Relaxed structures: LaRuGe

Films of LaRuGe with (100) faces were cut to different thicknesses. Each has the bulk's composition, and bare surfaces. The in-plane lattice was held at the bulk's, and all atoms relaxed.

The (100) surface of LaRuGe (P4/nmm), 4.3 Å film, relaxed in r2SCAN:
6
Lattice="4.3384 0 0 0 7.0744 0 0 0 15.1444" pbc="T T F"
Ge 2.169 5.673 6.436
La 2.169 1.818 6.471
Ru 0 6.844 6.651
Ru 2.169 0.23 8.494
Ge 0 1.401 8.708
La 0 5.256 8.673

The (100) surface of LaRuGe (P4/nmm), 4.3 Å film, relaxed in PBEsol:
6
Lattice="4.2888 0 0 0 6.9808 0 0 0 15.1444" pbc="T T F"
Ge 2.144 5.596 6.412
La 2.144 1.8 6.482
Ru 0 6.805 6.642
Ru 2.144 0.176 8.503
Ge 0 1.385 8.732
La 0 5.181 8.663

The (100) surface of LaRuGe (P4/nmm), 8.6 Å film, relaxed in r2SCAN:
12
Lattice="4.3384 0 0 0 7.0744 0 0 0 19.4333" pbc="T T F"
La 2.169 1.739 6.201
Ge 2.169 5.834 6.381
Ru 0 7.053 6.67
La 0 4.89 8.457
Ru 2.169 0.092 8.667
Ge 0 1.357 8.721
Ge 2.169 5.717 10.713
Ru 0 6.983 10.767
La 2.169 2.185 10.976
Ru 2.169 0.021 12.763
Ge 0 1.24 13.053
La 0 5.336 13.232

The (100) surface of LaRuGe (P4/nmm), 8.6 Å film, relaxed in PBEsol:
12
Lattice="4.2888 0 0 0 6.9808 0 0 0 19.4333" pbc="T T F"
La 2.144 1.775 6.287
Ge 2.144 5.757 6.416
Ru 0 0.012 6.696
La 0 4.798 8.472
Ru 2.144 0.094 8.684
Ge 0 1.392 8.741
Ge 2.144 5.589 10.692
Ru 0 6.887 10.749
La 2.144 2.183 10.961
Ru 2.144 6.969 12.737
Ge 0 1.224 13.018
La 0 5.206 13.146

The (100) surface of LaRuGe (P4/nmm), 12.9 Å film, relaxed in r2SCAN:
18
Lattice="4.3384 0 0 0 7.0744 0 0 0 23.7222" pbc="T T F"
La 2.169 1.77 6.119
Ge 2.169 5.874 6.36
Ru 0 0.011 6.648
La 0 4.956 8.438
Ru 2.169 0.178 8.65
Ge 0 1.44 8.657
Ge 2.169 5.855 10.722
Ru 0 0.045 10.777
La 2.169 2.194 10.833
La 0 4.88 12.889
Ru 2.169 7.029 12.945
Ge 0 1.22 13
Ge 2.169 5.634 15.065
Ru 0 6.897 15.072
La 2.169 2.119 15.284
Ru 2.169 7.063 17.075
Ge 0 1.201 17.362
La 0 5.304 17.604

The (100) surface of LaRuGe (P4/nmm), 12.9 Å film, relaxed in PBEsol:
18
Lattice="4.2888 0 0 0 6.9808 0 0 0 23.7222" pbc="T T F"
La 2.144 1.776 6.225
Ge 2.144 5.758 6.424
Ru 0 0.008 6.69
La 0 4.855 8.507
Ru 2.144 0.152 8.681
Ge 0 1.449 8.685
Ge 2.144 5.741 10.744
Ru 0 0.046 10.78
La 2.144 2.195 10.852
La 0 4.786 12.87
Ru 2.144 6.935 12.942
Ge 0 1.239 12.979
Ge 2.144 5.531 15.038
Ru 0 6.829 15.041
La 2.144 2.126 15.216
Ru 2.144 6.973 17.032
Ge 0 1.222 17.298
La 0 5.205 17.497

The (100) surface of LaRuGe (P4/nmm), 17.2 Å film, relaxed in r2SCAN:
24
Lattice="4.3384 0 0 0 7.0744 0 0 0 28.0111" pbc="T T F"
La 2.169 1.738 6.095
Ge 2.169 5.833 6.327
Ru 0 7.041 6.608
La 0 4.944 8.428
Ru 2.169 0.133 8.617
Ge 0 1.402 8.612
Ge 2.169 5.852 10.718
Ru 0 0.045 10.752
La 2.169 2.219 10.767
Ru 2.169 0.01 12.922
Ge 0 1.283 12.931
La 0 4.924 12.899
La 2.169 2.15 15.112
Ge 2.169 5.791 15.08
Ru 0 7.064 15.09
La 0 4.856 17.244
Ge 0 1.223 17.293
Ru 2.169 7.029 17.259
Ge 2.169 5.672 19.399
Ru 0 6.941 19.395
La 2.169 2.131 19.583
Ru 2.169 0.033 21.403
Ge 0 1.241 21.684
La 0 5.336 21.916

The (100) surface of LaRuGe (P4/nmm), 17.2 Å film, relaxed in PBEsol:
24
Lattice="4.2888 0 0 0 6.9808 0 0 0 28.0111" pbc="T T F"
La 2.144 1.749 6.229
Ge 2.144 5.726 6.42
Ru 0 6.951 6.678
La 0 4.84 8.524
Ru 2.144 0.11 8.675
Ge 0 1.408 8.674
Ru 0 0.036 10.782
La 2.144 2.217 10.815
Ge 2.144 5.732 10.762
Ru 2.144 0.006 12.935
Ge 0 1.292 12.938
La 0 4.824 12.914
La 2.144 2.157 15.097
Ge 2.144 5.689 15.074
Ru 0 6.975 15.076
Ge 0 1.249 17.249
La 0 4.764 17.196
Ru 2.144 6.945 17.229
Ge 2.144 5.573 19.337
Ru 0 6.871 19.337
La 2.144 2.141 19.487
Ru 2.144 0.029 21.334
Ge 0 1.254 21.591
La 0 5.232 21.782
